Relaxed structures: TaNbWCo9

In TaNbWCo9, one Nb atom in 4 was replaced by Ti or V. All runs used one cell of 48 atoms, in which the atoms and the lattice relaxed.

TaNbWCo9 (C2), relaxed in r2SCAN:
{"group": "C2", "cell": {"a": 5.07, "b": 15.223, "c": 3.586, "beta": 90.02}, "sites": [["Co", "2a", 0, 0.1667, 0], ["Co", "2a", 0, 0.5021, 0], ["Co", "2a", 0, 0.8311, 0], ["Co", "4c", 0.2463, 0.7481, 0.5], ["Co", "4c", 0.2463, 0.5853, 0.5], ["Co", "4c", 0.2498, 0.9167, 0.5], ["Nb", "2a", 0, 0.9992, 0], ["Ta", "2a", 0, 0.3341, 0], ["W", "2a", 0, 0.6665, 0]]}

TaNbWCo9 (started in C2), relaxed in PBEsol (doubtful: it relaxed to a cell whose proportions differ from the given one's by over 8%):
{"group": "Amm2", "cell": {"a": 3.575, "b": 5.054, "c": 15.172}, "sites": [["Co", "2b", 0.5, 0, 0.1666], ["Co", "2b", 0.5, 0, 0.5021], ["Co", "2b", 0.5, 0, 0.8312], ["Co", "4d", 0, 0.2463, 0.7482], ["Co", "4d", 0, 0.2466, 0.5851], ["Co", "4d", 0, 0.2496, 0.9168], ["Nb", "2b", 0.5, 0, 0.9992], ["Ta", "2b", 0.5, 0, 0.3341], ["W", "2b", 0.5, 0, 0.6665]]}

Ti substituting for Nb in TaNbWCo9 (C2), 1 in 4, relaxed in r2SCAN:
48
Lattice="-7.163 5.0634 0 -7.1617 -5.0614 0 3.5815 -2.5317 7.6005" pbc="T T T"
Co -7.162 -2.546 0.032
Co -3.581 -2.531 0.032
Co -7.162 2.548 0.032
Co -3.582 2.532 0.033
Co -8.945 -3.784 1.289
Co -5.38 -3.785 1.288
Co -8.952 -1.284 1.296
Co -5.373 -1.284 1.295
Co -1.782 -1.277 1.288
Co -8.952 1.286 1.295
Co -5.372 1.286 1.296
Co -5.38 3.786 1.289
W -7.163 -2.533 2.528
W -3.581 -2.531 2.523
Co -10.743 0.001 2.533
Co -7.162 0.001 2.537
Co -3.581 0.001 2.533
Co 0 0 2.52
W -7.162 2.535 2.528
W -3.582 2.532 2.533
Co -8.952 -3.778 3.772
Co -5.372 -3.778 3.771
Co -1.79 -3.778 3.772
Co -8.953 -1.283 3.773
Co -5.372 -1.283 3.772
Co -1.79 -1.283 3.771
Co -5.372 1.285 3.773
Co -5.373 3.779 3.772
Co -7.162 -2.53 5.034
Co -3.581 -2.531 5.032
Co 0 -2.531 5.034
Co -3.582 2.532 5.047
Ta -3.581 -5.064 5.079
Ta -7.162 0.001 5.089
Ta -3.581 0.003 5.079
Ta 0 0 5.08
Co -5.37 -3.796 6.334
Co -1.792 -3.796 6.335
Co -8.964 -1.273 6.343
Co -5.369 -1.266 6.335
Co -1.792 -1.266 6.334
Co 1.801 -1.274 6.342
Co -5.36 1.275 6.343
Co -1.801 1.274 6.342
Nb -7.165 -2.531 7.587
Nb -3.581 -2.531 7.591
Nb 0.003 -2.53 7.587
Ti -3.582 2.532 7.59

Ti substituting for Nb in TaNbWCo9 (C2), 1 in 4, relaxed in PBEsol (doubtful: it relaxed to a cell whose proportions differ from the given one's by over 8%):
48
Lattice="-7.1404 5.0472 0 -7.1402 -5.0468 0 3.5702 -2.5236 7.5754" pbc="T T T"
Co -7.141 -2.539 0.031
Co -3.57 -2.523 0.032
Co -7.14 2.54 0.031
Co -3.57 2.524 0.032
Co -8.918 -3.774 1.283
Co -5.363 -3.775 1.281
Co -8.925 -1.279 1.289
Co -5.357 -1.279 1.288
Co -1.777 -1.272 1.281
Co -8.924 1.28 1.288
Co -5.356 1.28 1.289
Co -5.362 3.775 1.283
W -7.141 -2.526 2.519
W -3.57 -2.523 2.515
Co -10.71 0 2.523
Co -7.14 0 2.527
Co -3.57 0 2.523
Co 0 0 2.511
W -7.14 2.527 2.519
W -3.57 2.524 2.525
Co -8.925 -3.767 3.76
Co -5.356 -3.768 3.759
Co -1.785 -3.767 3.761
Co -8.926 -1.28 3.762
Co -5.356 -1.28 3.761
Co -1.784 -1.279 3.759
Co -5.355 1.28 3.762
Co -5.356 3.768 3.76
Co -7.14 -2.523 5.02
Co -3.57 -2.523 5.017
Co 0 -2.523 5.02
Co -3.57 2.524 5.032
Ta -3.57 -5.049 5.062
Ta -7.14 0 5.072
Ta -3.57 0.002 5.062
Ta 0 0 5.063
Co -8.936 -3.776 6.322
Co -5.354 -3.784 6.315
Co -1.787 -3.784 6.316
Co -8.937 -1.271 6.324
Co -5.353 -1.263 6.316
Co -1.786 -1.263 6.315
Co 1.795 -1.271 6.322
Co -5.344 1.271 6.324
Nb -7.142 -2.524 7.563
Nb -3.57 -2.523 7.566
Nb 0.002 -2.523 7.563
Ti -3.57 2.524 7.565

V substituting for Nb in TaNbWCo9 (C2), 1 in 4, relaxed in r2SCAN:
48
Lattice="-7.1533 5.0571 0 -7.1523 -5.0557 0 3.5766 -2.5285 7.5896" pbc="T T T"
Co -7.154 -2.579 0.032
Co -3.576 -2.528 0.032
Co -3.577 2.529 0.033
Co -7.151 2.581 0.032
Co -8.912 -3.797 1.271
Co -5.396 -3.797 1.269
Co -8.937 -1.288 1.294
Co -5.371 -1.289 1.291
Co -1.756 -1.258 1.269
Co -8.934 1.29 1.291
Co -5.369 1.29 1.294
Co -5.394 3.798 1.271
W -7.155 -2.525 2.533
W -3.576 -2.528 2.516
Co -10.731 0.001 2.525
Co -7.153 0.001 2.536
Co -3.575 0 2.525
Co 0 0 2.481
W -7.151 2.526 2.533
W -3.577 2.529 2.528
Co -8.942 -3.773 3.765
Co -5.368 -3.775 3.758
Co -1.787 -3.773 3.767
Co -8.945 -1.283 3.774
Co -5.365 -1.282 3.767
Co -1.784 -1.281 3.758
Co -5.361 1.284 3.774
Co -5.364 3.775 3.765
Co -7.157 -2.528 5.033
Co -3.576 -2.528 5.022
Co 0.005 -2.528 5.033
Ta -3.578 -5.053 5.066
Ta -7.153 0.001 5.085
Ta -3.574 -0.002 5.066
Ta 0 0 5.071
Co -3.577 2.529 5.071
Co -5.361 -3.796 6.325
Co -1.794 -3.796 6.328
Co -5.358 -1.259 6.328
Co -1.792 -1.259 6.325
Co -8.974 -3.766 6.351
Co -8.978 -1.289 6.353
Co 1.822 -1.289 6.351
Co -5.328 1.29 6.353
Nb -7.144 -2.527 7.578
Nb -3.576 -2.528 7.58
Nb -0.008 -2.528 7.578
V -3.577 2.529 7.572

V substituting for Nb in TaNbWCo9 (C2), 1 in 4, relaxed in PBEsol (doubtful: it relaxed to a cell whose proportions differ from the given one's by over 8%):
48
Lattice="-7.1327 5.0417 0 -7.1314 -5.0397 0 3.5664 -2.5208 7.5656" pbc="T T T"
Co -7.133 -2.57 0.031
Co -3.566 -2.52 0.031
Co -3.566 2.521 0.032
Co -7.131 2.572 0.031
Co -8.887 -3.786 1.265
Co -5.38 -3.786 1.263
Co -8.911 -1.282 1.287
Co -5.356 -1.283 1.285
Co -1.752 -1.254 1.263
Co -8.908 1.285 1.285
Co -5.354 1.284 1.287
Co -5.377 3.787 1.265
W -7.134 -2.517 2.524
W -3.566 -2.52 2.508
Co -10.7 0.002 2.515
Co -7.132 0.001 2.527
Co -3.565 0 2.515
Co 0 0 2.473
W -7.13 2.519 2.524
W -3.566 2.521 2.52
Co -5.352 -3.763 3.747
Co -1.779 -1.276 3.747
Co -8.915 -3.762 3.754
Co -1.782 -3.762 3.756
Co -8.919 -1.278 3.763
Co -5.35 -1.278 3.756
Co -5.345 1.28 3.763
Co -5.349 3.764 3.754
Ta -3.568 -5.038 5.05
Co -7.136 -2.52 5.019
Co -3.566 -2.52 5.008
Co 0.005 -2.52 5.019
Ta -3.564 -0.002 5.05
Ta -7.132 0.001 5.069
Ta 0 0 5.056
Co -3.566 2.521 5.056
Co -8.948 -3.754 6.332
Co -5.345 -3.783 6.307
Co -1.789 -3.783 6.309
Co -8.951 -1.285 6.334
Co -5.342 -1.256 6.309
Co -1.787 -1.256 6.307
Co 1.817 -1.286 6.332
Co -5.313 1.287 6.334
V -3.566 2.521 7.549
Nb -7.123 -2.519 7.554
Nb -3.566 -2.52 7.556
Nb -0.008 -2.521 7.554
